Relaxed structures: InAg3O2

Hydrostatic pressure was applied to InAg3O2. The atoms and the lattice relaxed at each pressure.

InAg3O2 (Cmme), at 2 GPa, relaxed in r2SCAN:
{"group": "Cmme", "cell": {"a": 6.163, "b": 8.225, "c": 8.282}, "sites": [["Ag", "4c", 0, 0, 0], ["Ag", "8n", 0.244, 0.25, 0.7709], ["In", "4d", 0, 0, 0.5], ["O", "4g", 0, 0.25, 0.3914], ["O", "4g", 0, 0.25, 0.9451]]}

InAg3O2 (Cmme), at 2 GPa, relaxed in PBEsol:
{"group": "Cmme", "cell": {"a": 6.127, "b": 8.216, "c": 8.088}, "sites": [["Ag", "4c", 0, 0, 0], ["Ag", "8n", 0.2424, 0.25, 0.7706], ["In", "4d", 0, 0, 0.5], ["O", "4g", 0, 0.25, 0.3919], ["O", "4g", 0, 0.25, 0.9479]]}

InAg3O2 (Cmme), at 4 GPa, relaxed in r2SCAN:
{"group": "Cmme", "cell": {"a": 6.166, "b": 8.335, "c": 7.783}, "sites": [["Ag", "4c", 0, 0, 0], ["Ag", "8n", 0.239, 0.25, 0.7678], ["In", "4d", 0, 0, 0.5], ["O", "4g", 0, 0.25, 0.4029], ["O", "4g", 0, 0.25, 0.9601]]}

InAg3O2 (Cmme), at 4 GPa, relaxed in PBEsol:
{"group": "Cmme", "cell": {"a": 6.143, "b": 8.32, "c": 7.589}, "sites": [["Ag", "4c", 0, 0, 0], ["Ag", "8n", 0.237, 0.25, 0.7668], ["In", "4d", 0, 0, 0.5], ["O", "4g", 0, 0.25, 0.4038], ["O", "4g", 0, 0.25, 0.9632]]}

InAg3O2 (Cmme), at 6 GPa, relaxed in r2SCAN:
{"group": "Cmme", "cell": {"a": 6.168, "b": 8.372, "c": 7.475}, "sites": [["Ag", "4c", 0, 0, 0], ["Ag", "8n", 0.2348, 0.25, 0.7646], ["In", "4d", 0, 0, 0.5], ["O", "4g", 0, 0.25, 0.4117], ["O", "4g", 0, 0.25, 0.9711]]}

InAg3O2 (Cmme), at 6 GPa, relaxed in PBEsol:
{"group": "Cmme", "cell": {"a": 6.148, "b": 8.343, "c": 7.329}, "sites": [["Ag", "4c", 0, 0, 0], ["Ag", "8n", 0.233, 0.25, 0.7641], ["In", "4d", 0, 0, 0.5], ["O", "4g", 0, 0.25, 0.4104], ["O", "4g", 0, 0.25, 0.9733]]}

InAg3O2 (Cmme), at 8 GPa, relaxed in r2SCAN:
{"group": "Cmme", "cell": {"a": 6.165, "b": 8.375, "c": 7.285}, "sites": [["Ag", "4c", 0, 0, 0], ["Ag", "8n", 0.2319, 0.25, 0.7625], ["In", "4d", 0, 0, 0.5], ["O", "4g", 0, 0.25, 0.4172], ["O", "4g", 0, 0.25, 0.9787]]}

InAg3O2 (Cmme), at 8 GPa, relaxed in PBEsol:
{"group": "Cmme", "cell": {"a": 6.146, "b": 8.342, "c": 7.153}, "sites": [["Ag", "4c", 0, 0, 0], ["Ag", "8n", 0.2296, 0.25, 0.7622], ["In", "4d", 0, 0, 0.5], ["O", "4g", 0, 0.25, 0.4148], ["O", "4g", 0, 0.25, 0.9815]]}
